Relaxed structures: WRh3

In WRh3, one Rh atom in 18 was replaced by Pd, In or Ir. All runs used one cell of 24 atoms, in which the atoms and the lattice relaxed.

Pd substituting for Rh in WRh3 (P63/mmc), 1 in 18, relaxed in r2SCAN:
24
Lattice="2.7392 -4.7314 -4.3466 -5.4786 0 -4.3468 2.7392 4.7314 -4.3466" pbc="T T T"
Rh -0.003 -1.58 -9.779
Rh -1.367 0.795 -9.785
Rh 1.364 0.795 -9.787
Rh -2.739 -3.152 -7.607
W 0.002 -3.169 -7.631
Rh -1.378 -0.794 -7.62
Rh 1.381 -0.792 -7.622
Rh 4.107 -0.791 -7.609
W -2.739 1.571 -7.607
Rh 0.003 1.575 -7.604
W 2.737 1.562 -7.582
Rh -1.368 3.94 -7.605
Rh 1.375 -3.937 -5.427
W -2.756 -1.57 -5.433
Pd 0 -1.58 -5.433
W 2.755 -1.57 -5.434
Rh -4.112 0.795 -5.429
Rh -1.379 0.799 -5.436
Rh 1.379 0.799 -5.43
W 0 3.162 -5.433
Rh 2.742 3.151 -5.434
Rh -0.003 1.575 -3.263
Rh -1.381 -0.792 -3.245
Rh 1.378 -0.794 -3.246

Pd substituting for Rh in WRh3 (P63/mmc), 1 in 18, relaxed in PBEsol:
24
Lattice="2.7256 -4.7086 -4.3322 -5.4513 0 -4.3322 2.7256 4.7086 -4.3322" pbc="T T T"
Rh -1.358 0.79 -9.752
Rh 1.356 0.789 -9.753
Rh -0.003 -1.57 -9.747
W 0.002 -3.152 -7.604
Rh -2.726 -3.139 -7.581
Rh -1.369 -0.789 -7.594
Rh 1.371 -0.786 -7.595
Rh 4.088 -0.786 -7.583
W -2.726 1.565 -7.581
Rh 0.003 1.566 -7.578
W 2.724 1.557 -7.559
Rh -1.363 3.922 -7.58
Rh 1.37 -3.92 -5.41
W -2.741 -1.564 -5.414
Pd 0 -1.572 -5.415
W 2.741 -1.564 -5.417
Rh -4.093 0.79 -5.411
Rh -1.37 0.794 -5.418
Rh 1.37 0.794 -5.413
W 0 3.146 -5.415
Rh 2.728 3.138 -5.416
Rh -0.003 1.566 -3.252
Rh -1.371 -0.786 -3.235
Rh 1.369 -0.789 -3.237

Pd substituting for Rh in WRh3 (P63/mmc), 1 in 18, relaxed in HSE06:
24
Lattice="2.7281 -4.7142 -4.3141 -5.4569 0 -4.3146 2.7281 4.7142 -4.3141" pbc="T T T"
Rh -0.006 -1.574 -9.705
Rh -1.36 0.795 -9.714
Rh 1.354 0.791 -9.717
W 0.003 -3.159 -7.576
Rh -2.729 -3.14 -7.55
Rh -1.376 -0.791 -7.569
Rh 1.378 -0.789 -7.571
Rh 4.09 -0.789 -7.552
W -2.729 1.563 -7.55
Rh 0.005 1.57 -7.549
W 2.725 1.555 -7.524
Rh -1.362 3.926 -7.548
Rh 1.373 -3.924 -5.383
W -2.744 -1.561 -5.393
Pd 0 -1.581 -5.393
W 2.743 -1.561 -5.392
Rh -4.098 0.795 -5.386
Rh -1.375 0.797 -5.397
Rh 1.375 0.797 -5.389
Rh 2.733 3.141 -5.394
W 0 3.151 -5.393
Rh -1.379 -0.789 -3.215
Rh 1.375 -0.791 -3.217
Rh -0.005 1.57 -3.237

In substituting for Rh in WRh3 (P63/mmc), 1 in 18, relaxed in r2SCAN:
24
Lattice="2.761 -4.7311 -4.3809 -5.5197 0 -4.3795 2.761 4.7311 -4.3809" pbc="T T T"
Rh 1.372 0.835 -9.86
Rh -0.011 -1.572 -9.847
Rh -1.363 0.792 -9.846
W 0.002 -3.214 -7.767
Rh -2.759 -3.155 -7.665
Rh -1.407 -0.822 -7.691
Rh 1.416 -0.808 -7.704
Rh 4.142 -0.786 -7.685
W -2.759 1.566 -7.665
Rh 0.004 1.568 -7.665
W 2.76 1.517 -7.565
Rh -1.379 3.945 -7.647
Rh 1.391 -3.896 -5.472
W -2.857 -1.592 -5.461
W 2.859 -1.592 -5.49
In 0.001 -1.49 -5.476
Rh -4.154 0.792 -5.485
Rh -1.41 0.829 -5.492
Rh 1.412 0.829 -5.459
W 0.001 3.161 -5.476
Rh 2.774 3.159 -5.485
Rh 1.409 -0.822 -3.26
Rh -0.002 1.568 -3.286
Rh -1.414 -0.808 -3.247

In substituting for Rh in WRh3 (P63/mmc), 1 in 18, relaxed in PBEsol:
24
Lattice="2.7461 -4.7097 -4.365 -5.4906 0 -4.364 2.7461 4.7097 -4.365" pbc="T T T"
Rh -0.008 -1.564 -9.812
Rh -1.356 0.789 -9.812
Rh 1.362 0.822 -9.825
W 0.002 -3.195 -7.732
Rh -1.398 -0.814 -7.665
Rh 1.404 -0.803 -7.675
Rh 4.123 -0.782 -7.654
Rh -2.745 -3.142 -7.638
W -2.745 1.561 -7.638
Rh 0.004 1.559 -7.636
Rh -1.375 3.928 -7.623
W 2.746 1.515 -7.544
Rh 1.386 -3.888 -5.452
W 2.838 -1.583 -5.47
In 0.001 -1.492 -5.456
Rh -4.134 0.789 -5.464
Rh -1.4 0.822 -5.471
W 0.001 3.149 -5.456
Rh 2.756 3.146 -5.464
W -2.836 -1.583 -5.442
Rh 1.401 0.822 -5.441
Rh -0.002 1.559 -3.276
Rh -1.403 -0.803 -3.237
Rh 1.399 -0.814 -3.247

In substituting for Rh in WRh3 (P63/mmc), 1 in 18, relaxed in HSE06:
24
Lattice="2.7506 -4.7118 -4.3538 -5.4972 0 -4.3514 2.7506 4.7118 -4.3538" pbc="T T T"
Rh -0.014 -1.569 -9.781
Rh -1.351 0.785 -9.782
Rh 1.366 0.839 -9.797
W 0.005 -3.209 -7.729
Rh 1.415 -0.805 -7.659
Rh -2.747 -3.134 -7.617
Rh -1.401 -0.822 -7.642
Rh 4.126 -0.78 -7.643
W -2.747 1.554 -7.617
Rh 0.005 1.563 -7.622
Rh -1.372 3.932 -7.594
W 2.749 1.503 -7.508
W 2.856 -1.588 -5.456
Rh -4.143 0.785 -5.452
Rh -1.411 0.827 -5.46
Rh 2.768 3.143 -5.455
Rh 1.388 -3.873 -5.439
W -2.853 -1.588 -5.426
In 0.002 -1.474 -5.441
Rh 1.414 0.827 -5.423
W 0.002 3.147 -5.441
Rh -0.002 1.563 -3.261
Rh -1.411 -0.805 -3.224
Rh 1.404 -0.822 -3.241

Ir substituting for Rh in WRh3 (P63/mmc), 1 in 18, relaxed in r2SCAN:
24
Lattice="2.7327 -4.7371 -4.345 -5.4657 0 -4.3451 2.7327 4.7371 -4.345" pbc="T T T"
Rh 0.004 -1.581 -9.777
Rh -1.369 0.789 -9.773
Rh 1.369 0.787 -9.773
Rh -2.733 -3.157 -7.604
W -0.001 -3.159 -7.602
Rh -1.37 -0.788 -7.604
Rh 1.368 -0.788 -7.602
Rh 4.098 -0.789 -7.602
W -2.733 1.582 -7.604
Rh -0.003 1.585 -7.607
W 2.734 1.578 -7.605
Rh -1.365 3.948 -7.605
Rh 1.363 -3.95 -5.435
W -2.735 -1.584 -5.431
Ir 0 -1.577 -5.431
W 2.735 -1.584 -5.432
Rh -4.096 0.789 -5.435
Rh -1.366 0.789 -5.431
Rh 1.366 0.789 -5.432
W 0 3.155 -5.431
Rh 2.728 3.156 -5.43
Rh -1.368 -0.788 -3.261
Rh 1.37 -0.788 -3.259
Rh 0.003 1.585 -3.255

Ir substituting for Rh in WRh3 (P63/mmc), 1 in 18, relaxed in PBEsol:
24
Lattice="2.7202 -4.7144 -4.3305 -5.4406 0 -4.3306 2.7202 4.7144 -4.3305" pbc="T T T"
Rh 0.004 -1.571 -9.745
Rh -1.361 0.784 -9.74
Rh 1.361 0.783 -9.74
Rh -2.72 -3.144 -7.578
W -0.001 -3.145 -7.578
Rh -1.362 -0.783 -7.578
Rh 1.36 -0.784 -7.577
Rh 4.081 -0.784 -7.577
W -2.72 1.574 -7.578
Rh -0.003 1.575 -7.582
W 2.721 1.57 -7.579
Rh -1.361 3.93 -7.579
Rh 1.359 -3.932 -5.416
W -2.724 -1.576 -5.413
Ir 0 -1.567 -5.413
W 2.724 -1.576 -5.414
Rh -4.08 0.784 -5.416
Rh -1.359 0.784 -5.413
Rh 1.359 0.784 -5.413
W 0 3.141 -5.413
Rh 2.717 3.143 -5.412
Rh -1.361 -0.784 -3.249
Rh 1.362 -0.783 -3.248
Rh 0.003 1.575 -3.245

Ir substituting for Rh in WRh3 (P63/mmc), 1 in 18, relaxed in HSE06:
24
Lattice="2.7222 -4.7181 -4.3117 -5.4446 0 -4.3118 2.7222 4.7181 -4.3117" pbc="T T T"
Rh 0.006 -1.573 -9.703
Rh -1.364 0.785 -9.697
Rh 1.366 0.785 -9.695
Rh -2.722 -3.144 -7.546
W -0.002 -3.147 -7.546
Rh -1.364 -0.785 -7.545
Rh 1.36 -0.785 -7.542
Rh 4.082 -0.785 -7.544
W -2.722 1.577 -7.546
Rh -0.005 1.577 -7.549
W 2.724 1.571 -7.545
Rh -1.36 3.934 -7.547
Rh 1.356 -3.933 -5.395
W -2.727 -1.579 -5.388
Ir 0 -1.569 -5.39
W 2.726 -1.579 -5.391
Rh -4.081 0.785 -5.394
Rh -1.36 0.785 -5.389
Rh 1.36 0.785 -5.39
W 0 3.142 -5.39
Rh 2.716 3.145 -5.388
Rh -1.36 -0.785 -3.237
Rh 1.363 -0.785 -3.235
Rh 0.004 1.577 -3.23
